Relaxed structures: GeSnS3Se

Biaxial strain was applied to GeSnS3Se in the (0001) plane. Positive strain is tensile. The atoms and the rest of the lattice relaxed, so that the only stress is the imposed one.

GeSnS3Se (P3m1), relaxed in r2SCAN+D3(BJ) (VASP):
{"group": "P3m1", "cell": {"a": 3.58, "c": 11.921}, "sites": [["Ge", "1b", "1/3", "2/3", 0.497], ["S", "1a", 0, 0, 0.3853], ["S", "1c", "2/3", "1/3", 0.1325], ["S", "1c", "2/3", "1/3", 0.6091], ["Se", "1a", 0, 0, 0.8689], ["Sn", "1b", "1/3", "2/3", 0.0071]]}

GeSnS3Se (P3m1), relaxed in LDA (VASP):
{"group": "P3m1", "cell": {"a": 3.55, "c": 11.484}, "sites": [["Ge", "1b", "1/3", "2/3", 0.4964], ["S", "1a", 0, 0, 0.38], ["S", "1c", "2/3", "1/3", 0.1393], ["S", "1c", "2/3", "1/3", 0.6135], ["Se", "1a", 0, 0, 0.8625], ["Sn", "1b", "1/3", "2/3", 0.0084]]}

GeSnS3Se (P3m1), relaxed in r2SCAN+rVV10 (VASP):
{"group": "P3m1", "cell": {"a": 3.582, "c": 11.975}, "sites": [["Ge", "1b", "1/3", "2/3", 0.4967], ["S", "1a", 0, 0, 0.3852], ["S", "1c", "2/3", "1/3", 0.1324], ["S", "1c", "2/3", "1/3", 0.6087], ["Se", "1a", 0, 0, 0.8696], ["Sn", "1b", "1/3", "2/3", 0.0073]]}

GeSnS3Se (P3m1), -1.5% biaxial strain in the (0001) plane, relaxed in r2SCAN+D3(BJ) (VASP):
{"group": "P3m1", "cell": {"a": 3.526, "c": 12.053}, "sites": [["Ge", "1b", "1/3", "2/3", 0.4969], ["S", "1a", 0, 0, 0.3852], ["S", "1c", "2/3", "1/3", 0.1328], ["S", "1c", "2/3", "1/3", 0.609], ["Se", "1a", 0, 0, 0.8688], ["Sn", "1b", "1/3", "2/3", 0.0073]]}

GeSnS3Se (P3m1), -1.5% biaxial strain in the (0001) plane, relaxed in PBE+D3(BJ) (GPAW):
{"group": "P3m1", "cell": {"a": 3.528, "c": 11.789}, "sites": [["Ge", "1b", "1/3", "2/3", 0.497], ["S", "1a", 0, 0, 0.3815], ["S", "1c", "2/3", "1/3", 0.1373], ["S", "1c", "2/3", "1/3", 0.6132], ["Se", "1a", 0, 0, 0.8633], ["Sn", "1b", "1/3", "2/3", 0.0077]]}

GeSnS3Se (P3m1), -1.5% biaxial strain in the (0001) plane, relaxed in LDA (VASP):
{"group": "P3m1", "cell": {"a": 3.496, "c": 11.669}, "sites": [["Ge", "1b", "1/3", "2/3", 0.4967], ["S", "1a", 0, 0, 0.3808], ["S", "1c", "2/3", "1/3", 0.1384], ["S", "1c", "2/3", "1/3", 0.6132], ["Se", "1a", 0, 0, 0.8628], ["Sn", "1b", "1/3", "2/3", 0.0081]]}

GeSnS3Se (P3m1), -1.5% biaxial strain in the (0001) plane, relaxed in r2SCAN+rVV10 (VASP):
{"group": "P3m1", "cell": {"a": 3.529, "c": 12.116}, "sites": [["Ge", "1b", "1/3", "2/3", 0.4969], ["S", "1a", 0, 0, 0.3855], ["S", "1c", "2/3", "1/3", 0.1323], ["S", "1c", "2/3", "1/3", 0.6087], ["Se", "1a", 0, 0, 0.8693], ["Sn", "1b", "1/3", "2/3", 0.0073]]}

GeSnS3Se (P3m1), -3% biaxial strain in the (0001) plane, relaxed in r2SCAN+D3(BJ) (VASP):
{"group": "P3m1", "cell": {"a": 3.472, "c": 12.174}, "sites": [["Ge", "1b", "1/3", "2/3", 0.497], ["S", "1a", 0, 0, 0.3853], ["S", "1c", "2/3", "1/3", 0.133], ["S", "1c", "2/3", "1/3", 0.6091], ["Se", "1a", 0, 0, 0.8683], ["Sn", "1b", "1/3", "2/3", 0.0074]]}

GeSnS3Se (P3m1), -3% biaxial strain in the (0001) plane, relaxed in PBE+D3(BJ) (GPAW):
{"group": "P3m1", "cell": {"a": 3.474, "c": 11.929}, "sites": [["Ge", "1b", "1/3", "2/3", 0.4972], ["S", "1a", 0, 0, 0.3818], ["S", "1c", "2/3", "1/3", 0.1371], ["S", "1c", "2/3", "1/3", 0.6132], ["Se", "1a", 0, 0, 0.863], ["Sn", "1b", "1/3", "2/3", 0.0077]]}

GeSnS3Se (P3m1), -3% biaxial strain in the (0001) plane, relaxed in LDA (VASP):
{"group": "P3m1", "cell": {"a": 3.443, "c": 11.832}, "sites": [["Ge", "1b", "1/3", "2/3", 0.4968], ["S", "1a", 0, 0, 0.3813], ["S", "1c", "2/3", "1/3", 0.1381], ["S", "1c", "2/3", "1/3", 0.613], ["Se", "1a", 0, 0, 0.8627], ["Sn", "1b", "1/3", "2/3", 0.0081]]}

GeSnS3Se (P3m1), -3% biaxial strain in the (0001) plane, relaxed in r2SCAN+rVV10 (VASP):
{"group": "P3m1", "cell": {"a": 3.475, "c": 12.241}, "sites": [["Ge", "1b", "1/3", "2/3", 0.4971], ["S", "1a", 0, 0, 0.3857], ["S", "1c", "2/3", "1/3", 0.1324], ["S", "1c", "2/3", "1/3", 0.6089], ["Se", "1a", 0, 0, 0.8687], ["Sn", "1b", "1/3", "2/3", 0.0073]]}

GeSnS3Se (P3m1), -4.5% biaxial strain in the (0001) plane, relaxed in r2SCAN+D3(BJ) (VASP):
{"group": "P3m1", "cell": {"a": 3.419, "c": 12.274}, "sites": [["Ge", "1b", "1/3", "2/3", 0.4972], ["S", "1a", 0, 0, 0.3853], ["S", "1c", "2/3", "1/3", 0.1332], ["S", "1c", "2/3", "1/3", 0.6095], ["Se", "1a", 0, 0, 0.8674], ["Sn", "1b", "1/3", "2/3", 0.0074]]}

GeSnS3Se (P3m1), -4.5% biaxial strain in the (0001) plane, relaxed in PBE+D3(BJ) (GPAW):
{"group": "P3m1", "cell": {"a": 3.42, "c": 12.039}, "sites": [["Ge", "1b", "1/3", "2/3", 0.4974], ["S", "1a", 0, 0, 0.3817], ["S", "1c", "2/3", "1/3", 0.1375], ["S", "1c", "2/3", "1/3", 0.6136], ["Se", "1a", 0, 0, 0.8621], ["Sn", "1b", "1/3", "2/3", 0.0077]]}

GeSnS3Se (P3m1), -4.5% biaxial strain in the (0001) plane, relaxed in LDA (VASP):
{"group": "P3m1", "cell": {"a": 3.39, "c": 11.959}, "sites": [["Ge", "1b", "1/3", "2/3", 0.4971], ["S", "1a", 0, 0, 0.3816], ["S", "1c", "2/3", "1/3", 0.1381], ["S", "1c", "2/3", "1/3", 0.6132], ["Se", "1a", 0, 0, 0.8621], ["Sn", "1b", "1/3", "2/3", 0.008]]}

GeSnS3Se (P3m1), -4.5% biaxial strain in the (0001) plane, relaxed in r2SCAN+rVV10 (VASP):
{"group": "P3m1", "cell": {"a": 3.421, "c": 12.344}, "sites": [["Ge", "1b", "1/3", "2/3", 0.4972], ["S", "1a", 0, 0, 0.3856], ["S", "1c", "2/3", "1/3", 0.1327], ["S", "1c", "2/3", "1/3", 0.6092], ["Se", "1a", 0, 0, 0.8679], ["Sn", "1b", "1/3", "2/3", 0.0073]]}

GeSnS3Se (P3m1), -4.5% biaxial strain in the (0001) plane, other dimensions held, relaxed in r2SCAN+D3(BJ) (VASP):
{"group": "P3m1", "cell": {"a": 3.419, "c": 11.916}, "sites": [["Ge", "1b", "1/3", "2/3", 0.497], ["S", "1a", 0, 0, 0.3823], ["S", "1c", "2/3", "1/3", 0.1369], ["S", "1c", "2/3", "1/3", 0.6123], ["Se", "1a", 0, 0, 0.8639], ["Sn", "1b", "1/3", "2/3", 0.0076]]}

GeSnS3Se (P3m1), -4.5% biaxial strain in the (0001) plane, other dimensions held, relaxed in PBE+D3(BJ) (GPAW):
{"group": "P3m1", "cell": {"a": 3.42, "c": 11.641}, "sites": [["Ge", "1b", "1/3", "2/3", 0.4969], ["S", "1a", 0, 0, 0.378], ["S", "1c", "2/3", "1/3", 0.1419], ["S", "1c", "2/3", "1/3", 0.6165], ["Se", "1a", 0, 0, 0.8585], ["Sn", "1b", "1/3", "2/3", 0.0081]]}

GeSnS3Se (P3m1), -4.5% biaxial strain in the (0001) plane, other dimensions held, relaxed in LDA (VASP):
{"group": "P3m1", "cell": {"a": 3.39, "c": 11.485}, "sites": [["Ge", "1b", "1/3", "2/3", 0.4966], ["S", "1a", 0, 0, 0.3769], ["S", "1c", "2/3", "1/3", 0.1436], ["S", "1c", "2/3", "1/3", 0.6171], ["Se", "1a", 0, 0, 0.8572], ["Sn", "1b", "1/3", "2/3", 0.0086]]}

GeSnS3Se (P3m1), -4.5% biaxial strain in the (0001) plane, other dimensions held, relaxed in r2SCAN+rVV10 (VASP):
{"group": "P3m1", "cell": {"a": 3.421, "c": 11.974}, "sites": [["Ge", "1b", "1/3", "2/3", 0.497], ["S", "1a", 0, 0, 0.3824], ["S", "1c", "2/3", "1/3", 0.1366], ["S", "1c", "2/3", "1/3", 0.612], ["Se", "1a", 0, 0, 0.8644], ["Sn", "1b", "1/3", "2/3", 0.0076]]}
